Relaxed structures: H

Hydrostatic pressure was applied to H. The atoms and the lattice relaxed at each pressure.

H (P63/mmc), relaxed in HSE06+D3 (VASP) (doubtful: two programs disagree under rVV10):
{"group": "P6_3/mmc", "cell": {"a": 3.142, "c": 5.002}, "sites": [["H", "4f", "1/3", "2/3", 0.1756]]}

H (P63/mmc), relaxed in rVV10 (our DFT code) (doubtful: two programs disagree under rVV10):
{"group": "P6_3/mmc", "cell": {"a": 3.233, "c": 4.835}, "sites": [["H", "4f", "1/3", "2/3", 0.1727]]}

H (P63/mmc), relaxed in r2SCAN+D3(BJ) (our DFT code) (doubtful: two programs disagree under rVV10):
{"group": "P6_3/mmc", "cell": {"a": 3.435, "c": 5.315}, "sites": [["H", "4f", "1/3", "2/3", 0.1802]]}

H (P63/mmc), relaxed in LDA (GPAW):
{"group": "P6_3/mmc", "cell": {"a": 2.752, "c": 4.226}, "sites": [["H", "4f", "1/3", "2/3", 0.1585]]}

H (P63/mmc), relaxed in sX-LDA (VASP):
{"group": "P6_3/mmc", "cell": {"a": 2.889, "c": 4.388}, "sites": [["H", "4f", "1/3", "2/3", 0.1653]]}

H (P63/mmc), at 1 GPa, relaxed in HSE06+D3 (VASP) (doubtful: two programs disagree under rVV10):
{"group": "P6_3/mmc", "cell": {"a": 2.91, "c": 4.645}, "sites": [["H", "4f", "1/3", "2/3", 0.17]]}

H (P63/mmc), at 1 GPa, relaxed in rVV10 (our DFT code) (doubtful: two programs disagree under rVV10):
{"group": "P6_3/mmc", "cell": {"a": 2.911, "c": 4.542}, "sites": [["H", "4f", "1/3", "2/3", 0.1678]]}

H (P63/mmc), at 1 GPa, relaxed in r2SCAN+D3(BJ) (our DFT code) (doubtful: two programs disagree under rVV10):
{"group": "P6_3/mmc", "cell": {"a": 2.924, "c": 4.694}, "sites": [["H", "4f", "1/3", "2/3", 0.1711]]}

H (P63/mmc), at 1 GPa, relaxed in LDA (GPAW):
{"group": "P6_3/mmc", "cell": {"a": 2.656, "c": 4.115}, "sites": [["H", "4f", "1/3", "2/3", 0.1561]]}

H (P63/mmc), at 1 GPa, relaxed in sX-LDA (VASP):
{"group": "P6_3/mmc", "cell": {"a": 2.739, "c": 4.264}, "sites": [["H", "4f", "1/3", "2/3", 0.163]]}

H (P63/mmc), at 2 GPa, relaxed in HSE06+D3 (VASP) (doubtful: two programs disagree under rVV10):
{"group": "P6_3/mmc", "cell": {"a": 2.804, "c": 4.455}, "sites": [["H", "4f", "1/3", "2/3", 0.1667]]}

H (P63/mmc), at 2 GPa, relaxed in rVV10 (our DFT code) (doubtful: two programs disagree under rVV10):
{"group": "P6_3/mmc", "cell": {"a": 2.79, "c": 4.395}, "sites": [["H", "4f", "1/3", "2/3", 0.1651]]}

H (P63/mmc), at 2 GPa, relaxed in r2SCAN+D3(BJ) (our DFT code) (doubtful: two programs disagree under rVV10):
{"group": "P6_3/mmc", "cell": {"a": 2.788, "c": 4.492}, "sites": [["H", "4f", "1/3", "2/3", 0.1676]]}

H (P63/mmc), at 2 GPa, relaxed in LDA (GPAW):
{"group": "P6_3/mmc", "cell": {"a": 2.59, "c": 4.037}, "sites": [["H", "4f", "1/3", "2/3", 0.1543]]}

H (P63/mmc), at 2 GPa, relaxed in sX-LDA (VASP):
{"group": "P6_3/mmc", "cell": {"a": 2.657, "c": 4.165}, "sites": [["H", "4f", "1/3", "2/3", 0.161]]}

H (P63/mmc), at 4 GPa, relaxed in HSE06+D3 (VASP) (doubtful: two programs disagree under rVV10):
{"group": "P6_3/mmc", "cell": {"a": 2.669, "c": 4.229}, "sites": [["H", "4f", "1/3", "2/3", 0.1624]]}

H (P63/mmc), at 4 GPa, relaxed in rVV10 (our DFT code) (doubtful: two programs disagree under rVV10):
{"group": "P6_3/mmc", "cell": {"a": 2.65, "c": 4.214}, "sites": [["H", "4f", "1/3", "2/3", 0.1617]]}

H (P63/mmc), at 4 GPa, relaxed in r2SCAN+D3(BJ) (our DFT code) (doubtful: two programs disagree under rVV10):
{"group": "P6_3/mmc", "cell": {"a": 2.642, "c": 4.265}, "sites": [["H", "4f", "1/3", "2/3", 0.1634]]}

H (P63/mmc), at 4 GPa, relaxed in LDA (GPAW):
{"group": "P6_3/mmc", "cell": {"a": 2.5, "c": 3.92}, "sites": [["H", "4f", "1/3", "2/3", 0.1516]]}

H (P63/mmc), at 4 GPa, relaxed in sX-LDA (VASP):
{"group": "P6_3/mmc", "cell": {"a": 2.551, "c": 4.028}, "sites": [["H", "4f", "1/3", "2/3", 0.1581]]}
